Relaxed structures: GaAl3N3Sb

In GaAl3N3Sb, every Ga atom was replaced by B or In. Each began in the structure of GaAl3N3Sb, and the atoms and the lattice relaxed within its symmetry.

GaAl3N3Sb (P3m1), relaxed in rev-vdW-DF2 (VASP):
{"group": "P3m1", "cell": {"a": 3.123, "c": 13.831}, "sites": [["Al", "1a", 0, 0, 0.9837], ["Al", "1b", "1/3", "2/3", 0.1651], ["Al", "1b", "1/3", "2/3", 0.8035], ["Ga", "1a", 0, 0, 0.6139], ["N", "1a", 0, 0, 0.1226], ["N", "1a", 0, 0, 0.7628], ["N", "1b", "1/3", "2/3", 0.9424], ["Sb", "1b", "1/3", "2/3", 0.3661]]}

BAl3N3Sb (P3m1), unstable to distortion according to a learned potential, relaxed in rev-vdW-DF2 (VASP):
{"group": "P3m1", "cell": {"a": 3.122, "c": 12.493}, "sites": [["Al", "1a", 0, 0, 0.9819], ["Al", "1b", "1/3", "2/3", 0.1862], ["Al", "1b", "1/3", "2/3", 0.7792], ["B", "1a", 0, 0, 0.6135], ["N", "1a", 0, 0, 0.1314], ["N", "1a", 0, 0, 0.7293], ["N", "1b", "1/3", "2/3", 0.9286], ["Sb", "1b", "1/3", "2/3", 0.4098]]}
